Computed properties of TiMo3S6Te2 (P3m1)

This crystal was built from ZrMo3S6Te2 (P3m1; itself made from Mo2S3Te by substitution) by replacing Zr by Ti.

rVV10: plane-wave DFT, gave the structure
HSE06+D3(BJ): hybrid DFT, relaxed for itself
r2SCAN+D3(BJ): meta-GGA DFT, relaxed for itself

Computing times, on virtual CPUs of a shared AMD EPYC server
Method | k-points | One run
rVV10 | 10×10×1 | 28 s on 1 CPU
r2SCAN+D3(BJ) | 10×10×1 | 27 s on 1 CPU
HSE06+D3(BJ) | 10×10×1 | 72 s on 4 CPUs
One run is the wall time to compute the 12-atom cell from scratch, at fixed geometry with those k-points, plus any analysis of its bands, orbitals and charges, which differs between methods.

The formation energy's elemental references include the S8 molecule. HSE06+D3(BJ): In tests on layered crystals, this functional made a layer's own lattice about 1% too small, and put the layers about 3% too close. HSE06+D3(BJ) tends to make a metal's bands too wide and its moments too large, so a GGA is often nearer to measurement. The density of states is a broadened average over interpolated bands, and can be 20% or more from the value at the Fermi level itself. The geometry comes from the rVV10 functional, which tends to make lattice constants too large, by up to about 3%.

Formation energy (eV/atom): rVV10 gives −0.812, HSE06+D3(BJ) gives −0.936, r2SCAN+D3(BJ) gives −0.921
Volume per atom (Å³): rVV10 gives 20.52, HSE06+D3(BJ) gives 18.34, r2SCAN+D3(BJ) gives 19.78
Bulk modulus (GPa): rVV10 gives 52, r2SCAN+D3(BJ) gives 53
Density of states within 0.4 eV of E_F (states/eV per atom): rVV10 gives 0.27, HSE06+D3(BJ) gives 0.14, r2SCAN+D3(BJ) gives 0.22

It has no band gap in rVV10. It has none in HSE06+D3(BJ) either.

At 0 K, rVV10 finds no imaginary vibration at the zone centre.

The crystal is trigonal (P3m1). Its primitive cell in extended XYZ format, in Å:
12
Lattice="3.348 0 0 -1.674 2.8995 0 0 0 25.3723" pbc="T T T"
S 1.674 0.966 10.959
S 1.674 0.966 7.928
S 0 1.933 4.945
S 1.674 0.966 23.614
S 1.674 0.966 20.54
S 0 1.933 17.571
Ti 0 1.933 9.43
Mo 1.674 0.966 3.456
Mo 0 1.933 22.078
Mo 1.674 0.966 16.086
Te 0 1.933 1.502
Te 0 1.933 14.125